HfScB4 (Immm)

This crystal was derived from HfB2 (P6/mmm) by replacing 50% of the Hf by Sc in an ordered pattern.

How was it computed?
GPAW relaxed the cell in PBEsol, with GPAW's PBE PAW data sets, plane waves to 450 eV, Gaussian smearing of 0.1 eV. A copy was also relaxed with the machine-learned potential SevenNet-0.

Computing times, on virtual CPUs of a shared server
Method | k-points | One run
PBEsol (GPAW) | 12×12×12 | 2.8 min on 2 CPUs
r2SCAN (VASP) | 12×12×12 | not given
SevenNet-0 | n/a | under 1 s on 1 CPU
One run is the wall time to compute the 6-atom cell from scratch, at fixed geometry with those k-points, plus any analysis of its bands, orbitals and charges, which differs between methods.

The plasma energy is the unscreened one, from the bands' slopes on the Fermi surface, which was sampled on a fine grid of its own, and not on the k-mesh. It is not the plasmon's energy, which is shifted by transitions between bands. Among metals that have been measured, Drude fits to optical data mostly come within 10% of such values for simple and noble metals. They are up to about 40% lower for transition metals and their compounds, and lower still for strongly correlated ones. The mean over directions is a root mean square. Spin-orbit coupling can matter with Hf: in tests on metals with 5d elements, it lowered the plasma energy by 5% typically and 17% at most. The product ρλ of resistivity and mean free path follows from the Fermi surface alone, which was sampled on a fine grid of its own, and not on the k-mesh. It assumes one mean free path λ for all electrons, and gives neither ρ nor λ by itself. The smaller it is, the less resistivity a thin film's or wire's surfaces add. As a guide to real films it is rough: among metals that have been measured, fits to resistivity against thickness match it for some, and are larger for most, at times tenfold. The mean over directions is a harmonic one. Spin-orbit coupling can matter with Hf: in tests on W and Pt, it raised ρλ by 10 to 25%.

Where are the atoms?
The crystal is orthorhombic (Immm). Its primitive cell in JSON:
{"lattice_angstrom": [[3.126, 0.0, 0.0], [-1.563, 2.7087, 3.461], [-1.563, -2.7087, 3.461]], "species": ["B", "B", "B", "B", "Sc", "Hf"], "fractional": [[0.2505, 0.5838, 0.9173], [0.7495, 0.0827, 0.4162], [0.7495, 0.4162, 0.0827], [0.2505, 0.9173, 0.5838], [0.0, 0.0, 0.0], [0.5, 0.5, 0.5]]}

What does the calculation predict?
Method | Formation energy (eV/atom) | Volume per atom (Å³) | Drude plasma energy (mean over directions), in eV | Resistivity times mean free path, ρλ (mean over directions), in 10⁻¹⁶ Ω m²
PBEsol | −1.006 | 9.77 | 5.39 | 12.7
SevenNet-0 | −0.954 | 9.99 | n/a | n/a

It has no band gap in PBEsol, and the states at the Fermi level are mainly Hf d and Sc d.

What is known of its stability?
At 0 K, PBEsol finds no imaginary vibration at the zone centre. Its PBEsol energy of mixing from HfB2 and ScB2 in the P6/mmm structure is −19 meV/atom.